Relaxed structures: PbO

Sheets with different numbers of (100) layers were taken from layered PbO, stacked as in the bulk. Each sheet stands free in vacuum, and its atoms and in-plane lattice relaxed.

PbO (Pnma), relaxed in vdW-DF (SIESTA):
{"group": "Pnma", "cell": {"a": 12.625, "b": 3.672, "c": 3.724}, "sites": [["O", "4c", 0.1773, 0.75, 0.6333], ["Pb", "4c", 0.1398, 0.25, 0.203]]}

A sheet of PbO (Pnma), 1 layer, unstable to distortion according to a learned potential, relaxed in r2SCAN+rVV10 (VASP):
4
Lattice="3.4906 0 0 0 3.535 0 0 0 15.7699" pbc="T T F"
Pb 2.618 2.785 6.494
O 0.873 1.266 7.071
O 2.618 3.034 8.698
Pb 0.873 1.018 9.276

A sheet of PbO (Pnma), 1 layer, unstable to distortion according to a learned potential, relaxed in rev-vdW-DF2 (VASP):
4
Lattice="3.5203 0 0 0 3.5545 0 0 0 15.7699" pbc="T T F"
Pb 2.64 2.817 6.491
O 0.88 1.257 7.047
O 2.64 3.035 8.723
Pb 0.88 1.039 9.279

A sheet of PbO (Pnma), 1 layer, unstable to distortion according to a learned potential, relaxed in vdW-DF (SIESTA):
4
Lattice="3.6447 0 0 0 3.6708 0 0 0 15.7699" pbc="T T F"
Pb 2.734 2.929 6.481
O 0.911 1.279 6.987
O 2.734 3.114 8.783
Pb 0.911 1.093 9.289

A sheet of PbO (Pnma), 2 layers, relaxed in r2SCAN+rVV10 (VASP):
8
Lattice="3.4922 0 0 0 3.5365 0 0 0 21.7784" pbc="T T F"
Pb 2.619 2.667 6.451
O 0.873 1.151 7.024
O 2.619 2.916 8.659
Pb 0.873 0.903 9.234
Pb 2.619 2.634 12.545
O 0.873 0.621 13.12
O 2.619 2.386 14.754
Pb 0.873 0.869 15.327

A sheet of PbO (Pnma), 2 layers, relaxed in rev-vdW-DF2 (VASP):
8
Lattice="3.5272 0 0 0 3.5674 0 0 0 21.7784" pbc="T T F"
Pb 2.645 2.821 6.46
O 0.882 1.276 7.006
O 2.645 3.056 8.693
Pb 0.882 1.036 9.241
Pb 2.645 2.531 12.537
O 0.882 0.512 13.085
O 2.645 2.292 14.772
Pb 0.882 0.747 15.319

A sheet of PbO (Pnma), 2 layers, relaxed in vdW-DF (SIESTA):
8
Lattice="3.6536 0 0 0 3.6905 0 0 0 21.7784" pbc="T T F"
Pb 2.74 2.866 6.295
O 0.913 1.237 6.789
O 2.74 3.079 8.601
Pb 0.913 1.028 9.094
Pb 2.74 2.662 12.685
O 0.913 0.611 13.177
O 2.74 2.453 14.989
Pb 0.913 0.824 15.483

A sheet of PbO (Pnma), 4 layers, relaxed in r2SCAN+rVV10 (VASP):
16
Lattice="3.4941 0 0 0 3.54 0 0 0 33.7954" pbc="T T F"
Pb 2.621 2.73 6.412
O 0.874 1.217 6.985
O 2.621 2.983 8.619
Pb 0.874 0.961 9.193
Pb 2.621 2.655 12.478
O 0.874 0.634 13.046
O 2.621 2.403 14.689
Pb 0.874 0.882 15.257
Pb 2.621 2.658 18.538
O 0.874 1.137 19.106
O 2.621 2.906 20.749
Pb 0.874 0.885 21.318
Pb 2.621 2.579 24.603
O 0.874 0.557 25.177
O 2.621 2.323 26.811
Pb 0.874 0.81 27.383

A sheet of PbO (Pnma), 4 layers, relaxed in rev-vdW-DF2 (VASP):
16
Lattice="3.5321 0 0 0 3.5778 0 0 0 33.7954" pbc="T T F"
Pb 2.649 2.844 6.424
O 0.883 1.31 6.969
O 2.649 3.095 8.656
Pb 0.883 1.054 9.202
Pb 2.649 2.551 12.485
O 0.883 0.509 13.023
O 2.649 2.298 14.723
Pb 0.883 0.762 15.262
Pb 2.649 2.816 18.534
O 0.883 1.28 19.072
O 2.649 3.069 20.772
Pb 0.883 1.026 21.311
Pb 2.649 2.524 24.593
O 0.883 0.483 25.139
O 2.649 2.268 26.826
Pb 0.883 0.734 27.371

A sheet of PbO (Pnma), 4 layers, relaxed in vdW-DF (SIESTA):
16
Lattice="3.6652 0 0 0 3.7131 0 0 0 33.7954" pbc="T T F"
Pb 2.749 2.961 6.019
O 0.916 1.36 6.51
O 2.749 3.213 8.322
Pb 0.916 1.108 8.81
Pb 2.749 2.597 12.351
O 0.916 0.493 12.828
O 2.749 2.349 14.66
Pb 0.916 0.74 15.137
Pb 2.749 2.973 18.658
O 0.916 1.364 19.135
O 2.749 3.221 20.967
Pb 0.916 1.116 21.445
Pb 2.749 2.605 24.985
O 0.916 0.5 25.473
O 2.749 2.353 27.286
Pb 0.916 0.752 27.776
